Orthorhombic Eu2Ni5Zn5 from first principles

The starting structure is Materials Project mp-1225527.

VASP relaxed the atoms and the lattice in PBE+U, with PBE PAW potentials (Ni_pv, Zn, Eu), a 520 eV cutoff, Gaussian smearing of 0.1 eV, U = 6 eV on Eu f and 7×5×3 k-points along the computed cell's own vectors. The spins are collinear and spin–orbit coupling is left out, so no moment has an orbital part. An atom's moment is the part within a sphere round it, so the atoms' moments needn't add up to the cell's. In a test, a search of spin orders like the one below ended with antiparallel spins for three in four known antiferromagnets, and with parallel ones for seven in eight ferromagnets.

Computing times, on virtual CPUs of a shared Intel Xeon server
Method | k-points | Work | Runs | Total CPU time
PBE+U (VASP) | 7×5×3 | 1 cell of 12 atoms, relaxed | 5 | 30 h
A total includes any relaxation, mostly from another method's geometry, and further runs for band edges, spin states, other properties or references, whose cells and meshes can differ.

The PBE+U formation energy is against the pure elements, each relaxed by the same method, and has no fitted corrections. In a test on known compounds, such values lay typically 0.05 eV per atom from measured enthalpies, and over 0.18 in one case of ten. It doesn't show whether the crystal is stable against other compounds.

The crystal is orthorhombic, Pmmm (No. 47), with a = 3.964 Å, b = 5.366 Å, c = 9.093 Å. These and the sites are of the conventional cell, and the computed one has 12 atoms.

Element | Site | Position | Spin moment in PBE+U (μB)
Ni | 2r | 0, 1/2, 0.3444 | −0.04
Ni | 2q | 0, 0, 0.1659 | −0.02
Ni | 1h | 1/2, 1/2, 1/2 | −0.06
Zn | 1b | 1/2, 0, 0 | 0.00
Zn | 4v | 1/2, 0.2533, 0.2584 | 0.00
Eu | 1e | 0, 1/2, 0 | 6.72
Eu | 1c | 0, 0, 1/2 | 6.70

Net spin moment of the 12-atom cell: PBE+U gives 14.16 μB
Formation energy: PBE+U gives −0.249 eV/atom
Volume: PBE+U gives 16.12 Å³ per atom

In PBE+U the state given has parallel spins, and no gap or one of under 0.1 eV. Its spins started with sizes of 1.5 μB on Ni and 7 μB on Eu. The crystal was first relaxed from a start with the spin of Eu opposed to those of the 3d metals, and two other patterns of signs were then tried at that geometry. The first state is the one given. The nearest other had antiparallel spins that cancel, and lay 6 meV per atom of Eu above it. So small a difference leaves the true order open. The relaxation kept the symmetry of the atoms and their starting spins. Any distortions of under 0.02 Å were then averaged out.